Relaxed structures: Ni2AuSn2

Hydrostatic pressure was applied to Ni2AuSn2. The atoms and the lattice relaxed at each pressure.

Ni2AuSn2 (P3m1), relaxed in LDA (VASP):
{"group": "P3m1", "cell": {"a": 4.234, "c": 5.238}, "sites": [["Au", "1b", "1/3", "2/3", 0.015], ["Ni", "1b", "1/3", "2/3", 0.5135], ["Ni", "1c", "2/3", "1/3", 0.7592], ["Sn", "1a", 0, 0, 0.6938], ["Sn", "1c", "2/3", "1/3", 0.2685]]}

Ni2AuSn2 (P3m1), relaxed in mBEEF (VASP):
{"group": "P3m1", "cell": {"a": 4.271, "c": 5.246}, "sites": [["Au", "1b", "1/3", "2/3", 0.0148], ["Ni", "1b", "1/3", "2/3", 0.5122], ["Ni", "1c", "2/3", "1/3", 0.7599], ["Sn", "1a", 0, 0, 0.6951], ["Sn", "1c", "2/3", "1/3", 0.2681]]}

Ni2AuSn2 (P3m1), relaxed in HSE06 (our DFT code):
{"group": "P3m1", "cell": {"a": 4.275, "c": 5.301}, "sites": [["Au", "1b", "1/3", "2/3", 0.0147], ["Ni", "1b", "1/3", "2/3", 0.5123], ["Ni", "1c", "2/3", "1/3", 0.7595], ["Sn", "1a", 0, 0, 0.6926], ["Sn", "1c", "2/3", "1/3", 0.2709]]}

Ni2AuSn2 (P3m1), relaxed in HSE12 (our DFT code):
{"group": "P3m1", "cell": {"a": 4.263, "c": 5.292}, "sites": [["Au", "1b", "1/3", "2/3", 0.0143], ["Ni", "1b", "1/3", "2/3", 0.5118], ["Ni", "1c", "2/3", "1/3", 0.7597], ["Sn", "1a", 0, 0, 0.6925], ["Sn", "1c", "2/3", "1/3", 0.2716]]}

Ni2AuSn2 (P3m1), relaxed in BLYP (SIESTA):
{"group": "P3m1", "cell": {"a": 4.473, "c": 5.502}, "sites": [["Au", "1b", "1/3", "2/3", 0.0222], ["Ni", "1b", "1/3", "2/3", 0.5225], ["Ni", "1c", "2/3", "1/3", 0.7535], ["Sn", "1a", 0, 0, 0.6865], ["Sn", "1c", "2/3", "1/3", 0.2653]]}

Ni2AuSn2 (P3m1), at 3 GPa, relaxed in r2SCAN (our DFT code):
{"group": "P3m1", "cell": {"a": 4.256, "c": 5.273}, "sites": [["Au", "1b", "1/3", "2/3", 0.0158], ["Ni", "1b", "1/3", "2/3", 0.5133], ["Ni", "1c", "2/3", "1/3", 0.7603], ["Sn", "1a", 0, 0, 0.6909], ["Sn", "1c", "2/3", "1/3", 0.2697]]}

Ni2AuSn2 (P3m1), at 3 GPa, relaxed in PBEsol (our DFT code):
{"group": "P3m1", "cell": {"a": 4.24, "c": 5.242}, "sites": [["Au", "1b", "1/3", "2/3", 0.0148], ["Ni", "1b", "1/3", "2/3", 0.5131], ["Ni", "1c", "2/3", "1/3", 0.7611], ["Sn", "1a", 0, 0, 0.692], ["Sn", "1c", "2/3", "1/3", 0.269]]}

Ni2AuSn2 (P3m1), at 3 GPa, relaxed in mBEEF (VASP):
{"group": "P3m1", "cell": {"a": 4.241, "c": 5.206}, "sites": [["Au", "1b", "1/3", "2/3", 0.0138], ["Ni", "1b", "1/3", "2/3", 0.5111], ["Ni", "1c", "2/3", "1/3", 0.762], ["Sn", "1a", 0, 0, 0.6946], ["Sn", "1c", "2/3", "1/3", 0.2685]]}

Ni2AuSn2 (P3m1), at 3 GPa, relaxed in HSE06 (our DFT code):
{"group": "P3m1", "cell": {"a": 4.244, "c": 5.262}, "sites": [["Au", "1b", "1/3", "2/3", 0.0143], ["Ni", "1b", "1/3", "2/3", 0.5115], ["Ni", "1c", "2/3", "1/3", 0.7607], ["Sn", "1a", 0, 0, 0.6923], ["Sn", "1c", "2/3", "1/3", 0.2712]]}

Ni2AuSn2 (P3m1), at 3 GPa, relaxed in HSE12 (our DFT code):
{"group": "P3m1", "cell": {"a": 4.233, "c": 5.254}, "sites": [["Au", "1b", "1/3", "2/3", 0.014], ["Ni", "1b", "1/3", "2/3", 0.5112], ["Ni", "1c", "2/3", "1/3", 0.7608], ["Sn", "1a", 0, 0, 0.6922], ["Sn", "1c", "2/3", "1/3", 0.2718]]}

Ni2AuSn2 (P3m1), at 3 GPa, relaxed in BLYP (SIESTA):
{"group": "P3m1", "cell": {"a": 4.421, "c": 5.447}, "sites": [["Au", "1b", "1/3", "2/3", 0.0205], ["Ni", "1b", "1/3", "2/3", 0.5186], ["Ni", "1c", "2/3", "1/3", 0.7566], ["Sn", "1a", 0, 0, 0.6879], ["Sn", "1c", "2/3", "1/3", 0.2664]]}

Ni2AuSn2 (P3m1), at 6 GPa, relaxed in r2SCAN (our DFT code):
{"group": "P3m1", "cell": {"a": 4.228, "c": 5.24}, "sites": [["Au", "1b", "1/3", "2/3", 0.0153], ["Ni", "1b", "1/3", "2/3", 0.5125], ["Ni", "1c", "2/3", "1/3", 0.7615], ["Sn", "1a", 0, 0, 0.6905], ["Sn", "1c", "2/3", "1/3", 0.2702]]}

Ni2AuSn2 (P3m1), at 6 GPa, relaxed in PBEsol (our DFT code):
{"group": "P3m1", "cell": {"a": 4.213, "c": 5.21}, "sites": [["Au", "1b", "1/3", "2/3", 0.0145], ["Ni", "1b", "1/3", "2/3", 0.5123], ["Ni", "1c", "2/3", "1/3", 0.7621], ["Sn", "1a", 0, 0, 0.6917], ["Sn", "1c", "2/3", "1/3", 0.2695]]}

Ni2AuSn2 (P3m1), at 6 GPa, relaxed in mBEEF (VASP):
{"group": "P3m1", "cell": {"a": 4.214, "c": 5.176}, "sites": [["Au", "1b", "1/3", "2/3", 0.0137], ["Ni", "1b", "1/3", "2/3", 0.5112], ["Ni", "1c", "2/3", "1/3", 0.7628], ["Sn", "1a", 0, 0, 0.6937], ["Sn", "1c", "2/3", "1/3", 0.2687]]}

Ni2AuSn2 (P3m1), at 6 GPa, relaxed in HSE06 (our DFT code):
{"group": "P3m1", "cell": {"a": 4.217, "c": 5.229}, "sites": [["Au", "1b", "1/3", "2/3", 0.0139], ["Ni", "1b", "1/3", "2/3", 0.5109], ["Ni", "1c", "2/3", "1/3", 0.7619], ["Sn", "1a", 0, 0, 0.6918], ["Sn", "1c", "2/3", "1/3", 0.2715]]}

Ni2AuSn2 (P3m1), at 6 GPa, relaxed in HSE12 (our DFT code):
{"group": "P3m1", "cell": {"a": 4.207, "c": 5.222}, "sites": [["Au", "1b", "1/3", "2/3", 0.0137], ["Ni", "1b", "1/3", "2/3", 0.5105], ["Ni", "1c", "2/3", "1/3", 0.7619], ["Sn", "1a", 0, 0, 0.6917], ["Sn", "1c", "2/3", "1/3", 0.2721]]}

Ni2AuSn2 (P3m1), at 6 GPa, relaxed in BLYP (SIESTA):
{"group": "P3m1", "cell": {"a": 4.376, "c": 5.402}, "sites": [["Au", "1b", "1/3", "2/3", 0.0194], ["Ni", "1b", "1/3", "2/3", 0.5166], ["Ni", "1c", "2/3", "1/3", 0.7591], ["Sn", "1a", 0, 0, 0.6872], ["Sn", "1c", "2/3", "1/3", 0.2676]]}

Ni2AuSn2 (P3m1), at 9 GPa, relaxed in r2SCAN (our DFT code):
{"group": "P3m1", "cell": {"a": 4.202, "c": 5.21}, "sites": [["Au", "1b", "1/3", "2/3", 0.0149], ["Ni", "1b", "1/3", "2/3", 0.5118], ["Ni", "1c", "2/3", "1/3", 0.7626], ["Sn", "1a", 0, 0, 0.6901], ["Sn", "1c", "2/3", "1/3", 0.2706]]}

Ni2AuSn2 (P3m1), at 9 GPa, relaxed in PBEsol (our DFT code):
{"group": "P3m1", "cell": {"a": 4.188, "c": 5.18}, "sites": [["Au", "1b", "1/3", "2/3", 0.0143], ["Ni", "1b", "1/3", "2/3", 0.5117], ["Ni", "1c", "2/3", "1/3", 0.7629], ["Sn", "1a", 0, 0, 0.6912], ["Sn", "1c", "2/3", "1/3", 0.2699]]}

Ni2AuSn2 (P3m1), at 9 GPa, relaxed in mBEEF (VASP):
{"group": "P3m1", "cell": {"a": 4.188, "c": 5.15}, "sites": [["Au", "1b", "1/3", "2/3", 0.0135], ["Ni", "1b", "1/3", "2/3", 0.5111], ["Ni", "1c", "2/3", "1/3", 0.7633], ["Sn", "1a", 0, 0, 0.6932], ["Sn", "1c", "2/3", "1/3", 0.2689]]}

Ni2AuSn2 (P3m1), at 9 GPa, relaxed in HSE06 (our DFT code):
{"group": "P3m1", "cell": {"a": 4.192, "c": 5.199}, "sites": [["Au", "1b", "1/3", "2/3", 0.0136], ["Ni", "1b", "1/3", "2/3", 0.5103], ["Ni", "1c", "2/3", "1/3", 0.7628], ["Sn", "1a", 0, 0, 0.6914], ["Sn", "1c", "2/3", "1/3", 0.2718]]}

Ni2AuSn2 (P3m1), at 9 GPa, relaxed in HSE12 (our DFT code):
{"group": "P3m1", "cell": {"a": 4.182, "c": 5.192}, "sites": [["Au", "1b", "1/3", "2/3", 0.0134], ["Ni", "1b", "1/3", "2/3", 0.51], ["Ni", "1c", "2/3", "1/3", 0.7629], ["Sn", "1a", 0, 0, 0.6913], ["Sn", "1c", "2/3", "1/3", 0.2724]]}

Ni2AuSn2 (P3m1), at 9 GPa, relaxed in BLYP (SIESTA):
{"group": "P3m1", "cell": {"a": 4.339, "c": 5.363}, "sites": [["Au", "1b", "1/3", "2/3", 0.0186], ["Ni", "1b", "1/3", "2/3", 0.5155], ["Ni", "1c", "2/3", "1/3", 0.7597], ["Sn", "1a", 0, 0, 0.6882], ["Sn", "1c", "2/3", "1/3", 0.268]]}

Ni2AuSn2 (P3m1), at 12 GPa, relaxed in r2SCAN (our DFT code):
{"group": "P3m1", "cell": {"a": 4.179, "c": 5.182}, "sites": [["Au", "1b", "1/3", "2/3", 0.0147], ["Ni", "1b", "1/3", "2/3", 0.5112], ["Ni", "1c", "2/3", "1/3", 0.7635], ["Sn", "1a", 0, 0, 0.6897], ["Sn", "1c", "2/3", "1/3", 0.271]]}

Ni2AuSn2 (P3m1), at 12 GPa, relaxed in PBEsol (our DFT code):
{"group": "P3m1", "cell": {"a": 4.165, "c": 5.154}, "sites": [["Au", "1b", "1/3", "2/3", 0.0141], ["Ni", "1b", "1/3", "2/3", 0.5112], ["Ni", "1c", "2/3", "1/3", 0.7638], ["Sn", "1a", 0, 0, 0.6907], ["Sn", "1c", "2/3", "1/3", 0.2703]]}

Ni2AuSn2 (P3m1), at 12 GPa, relaxed in LDA (VASP):
{"group": "P3m1", "cell": {"a": 4.135, "c": 5.126}, "sites": [["Au", "1b", "1/3", "2/3", 0.014], ["Ni", "1b", "1/3", "2/3", 0.5108], ["Ni", "1c", "2/3", "1/3", 0.7629], ["Sn", "1a", 0, 0, 0.692], ["Sn", "1c", "2/3", "1/3", 0.2703]]}

Ni2AuSn2 (P3m1), at 12 GPa, relaxed in mBEEF (VASP):
{"group": "P3m1", "cell": {"a": 4.164, "c": 5.126}, "sites": [["Au", "1b", "1/3", "2/3", 0.0135], ["Ni", "1b", "1/3", "2/3", 0.5111], ["Ni", "1c", "2/3", "1/3", 0.7636], ["Sn", "1a", 0, 0, 0.6928], ["Sn", "1c", "2/3", "1/3", 0.269]]}

Ni2AuSn2 (P3m1), at 12 GPa, relaxed in HSE06 (our DFT code):
{"group": "P3m1", "cell": {"a": 4.169, "c": 5.172}, "sites": [["Au", "1b", "1/3", "2/3", 0.0134], ["Ni", "1b", "1/3", "2/3", 0.5098], ["Ni", "1c", "2/3", "1/3", 0.7636], ["Sn", "1a", 0, 0, 0.691], ["Sn", "1c", "2/3", "1/3", 0.2721]]}

Ni2AuSn2 (P3m1), at 12 GPa, relaxed in HSE12 (our DFT code):
{"group": "P3m1", "cell": {"a": 4.16, "c": 5.165}, "sites": [["Au", "1b", "1/3", "2/3", 0.0132], ["Ni", "1b", "1/3", "2/3", 0.5096], ["Ni", "1c", "2/3", "1/3", 0.7637], ["Sn", "1a", 0, 0, 0.6909], ["Sn", "1c", "2/3", "1/3", 0.2726]]}

Ni2AuSn2 (P3m1), at 12 GPa, relaxed in BLYP (SIESTA):
{"group": "P3m1", "cell": {"a": 4.307, "c": 5.324}, "sites": [["Au", "1b", "1/3", "2/3", 0.0177], ["Ni", "1b", "1/3", "2/3", 0.5139], ["Ni", "1c", "2/3", "1/3", 0.762], ["Sn", "1a", 0, 0, 0.6875], ["Sn", "1c", "2/3", "1/3", 0.2689]]}
